Relaxed structures: Mg7In

In Mg7In, every Mg atom was replaced by Al or Sc. Each began in the structure of Mg7In, and the atoms and the lattice relaxed within its symmetry.

Mg7In (Fm-3m), relaxed in SOGGA (VASP):
{"group": "Fm-3m", "cell": {"a": 8.949}, "sites": [["In", "4b", 0, 0, 0.5], ["Mg", "4a", 0, 0, 0], ["Mg", "24d", 0, 0.25, 0.25]]}

Mg7In (Fm-3m), relaxed in LDA (Quantum ESPRESSO):
{"group": "Fm-3m", "cell": {"a": 8.841}, "sites": [["In", "4b", 0, 0, 0.5], ["Mg", "4a", 0, 0, 0], ["Mg", "24d", 0, 0.25, 0.25]]}

Mg7In (Fm-3m), relaxed in rSCAN (VASP):
{"group": "Fm-3m", "cell": {"a": 8.968}, "sites": [["In", "4b", 0, 0, 0.5], ["Mg", "4a", 0, 0, 0], ["Mg", "24d", 0, 0.25, 0.25]]}

Mg7In (Fm-3m), relaxed in AM05 (SIESTA):
{"group": "Fm-3m", "cell": {"a": 8.976}, "sites": [["In", "4b", 0, 0, 0.5], ["Mg", "4a", 0, 0, 0], ["Mg", "24d", 0, 0.25, 0.25]]}

Al7In (Fm-3m), relaxed in r2SCAN (VASP):
{"group": "Fm-3m", "cell": {"a": 8.177}, "sites": [["Al", "4a", 0, 0, 0], ["Al", "24d", 0, 0.25, 0.25], ["In", "4b", 0, 0, 0.5]]}

Al7In (Fm-3m), relaxed in PBEsol (VASP):
{"group": "Fm-3m", "cell": {"a": 8.224}, "sites": [["Al", "4a", 0, 0, 0], ["Al", "24d", 0, 0.25, 0.25], ["In", "4b", 0, 0, 0.5]]}

Al7In (Fm-3m), relaxed in SOGGA (VASP):
{"group": "Fm-3m", "cell": {"a": 8.192}, "sites": [["Al", "4a", 0, 0, 0], ["Al", "24d", 0, 0.25, 0.25], ["In", "4b", 0, 0, 0.5]]}

Sc7In (Fm-3m), relaxed in SOGGA (VASP):
{"group": "Fm-3m", "cell": {"a": 9.045}, "sites": [["In", "4b", 0, 0, 0.5], ["Sc", "4a", 0, 0, 0], ["Sc", "24d", 0, 0.25, 0.25]]}

Sc7In (Fm-3m), relaxed in LDA (Quantum ESPRESSO):
{"group": "Fm-3m", "cell": {"a": 8.901}, "sites": [["In", "4b", 0, 0, 0.5], ["Sc", "4a", 0, 0, 0], ["Sc", "24d", 0, 0.25, 0.25]]}

Sc7In (Fm-3m), relaxed in rSCAN (VASP):
{"group": "Fm-3m", "cell": {"a": 9.175}, "sites": [["In", "4b", 0, 0, 0.5], ["Sc", "4a", 0, 0, 0], ["Sc", "24d", 0, 0.25, 0.25]]}

Sc7In (Fm-3m), relaxed in AM05 (SIESTA):
{"group": "Fm-3m", "cell": {"a": 9.073}, "sites": [["In", "4b", 0, 0, 0.5], ["Sc", "4a", 0, 0, 0], ["Sc", "24d", 0, 0.25, 0.25]]}
